Relaxed structures: CdHgSe2

In strained CdHgSe2, one Hg atom in 8 was replaced by Cu, Ga or Sb. All runs used one cell of 32 atoms, in which the atoms and the lattice normal to the strained plane relaxed.

Cu substituting for Hg in CdHgSe2 (P-4m2), under +0.5% of biaxial strain in the (001) plane, 1 in 8, relaxed in PBE (Quantum ESPRESSO):
{"group": "I-42m", "cell": {"a": 12.544, "c": 12.057}, "sites": [["Cd", "16j", 0.0013, 0.2464, 0.7535], ["Cu", "2a", 0, 0, 0], ["Hg", "2b", 0, 0, 0.5], ["Hg", "4c", 0, 0.5, 0], ["Hg", "8i", 0.2441, 0.2441, 0.9961], ["Se", "8i", 0.1132, 0.1132, 0.8838], ["Se", "8i", 0.1267, 0.1267, 0.3745], ["Se", "16j", 0.1251, 0.3736, 0.6276]]}

Ga substituting for Hg in CdHgSe2 (P-4m2), under +0.5% of biaxial strain in the (001) plane, 1 in 8, relaxed in PBE (Quantum ESPRESSO):
{"group": "I-42m", "cell": {"a": 12.544, "c": 12.249}, "sites": [["Cd", "16j", 0.0021, 0.2475, 0.2469], ["Ga", "2a", 0, 0, 0], ["Hg", "2b", 0, 0, 0.5], ["Hg", "4c", 0, 0.5, 0], ["Hg", "8i", 0.2493, 0.2493, 0.5046], ["Se", "8i", 0.1163, 0.1163, 0.8839], ["Se", "8i", 0.1259, 0.1259, 0.3733], ["Se", "16j", 0.1229, 0.3734, 0.6294]]}

Sb substituting for Hg in CdHgSe2 (P-4m2), under +0.5% of biaxial strain in the (001) plane, 1 in 8, relaxed in PBE (Quantum ESPRESSO):
{"group": "I-42m", "cell": {"a": 12.544, "c": 12.469}, "sites": [["Cd", "16j", 0.0017, 0.252, 0.2492], ["Hg", "2b", 0, 0, 0.5], ["Hg", "4c", 0, 0.5, 0], ["Hg", "8i", 0.2424, 0.2424, 0.5024], ["Sb", "2a", 0, 0, 0], ["Se", "8i", 0.1227, 0.1227, 0.3697], ["Se", "8i", 0.1311, 0.1311, 0.8738], ["Se", "16j", 0.1233, 0.3744, 0.6266]]}
